Relaxed structures: Y2Cr3Al

In Y2Cr3Al, a fraction x of the Cr atoms was replaced by Co. Every composition used one cell of 6 atoms with 3 of these sites, and the atoms and the lattice relaxed.

Y2Cr3Al (R-3m), unstable to distortion according to a learned potential, relaxed in PBEsol (VASP):
{"group": "R-3m", "cell": {"a": 5.066, "c": 13.617}, "sites": [["Al", "3a", 0, 0, 0], ["Cr", "9d", 0, 0.5, 0.5], ["Y", "6c", 0, 0, 0.3785]]}
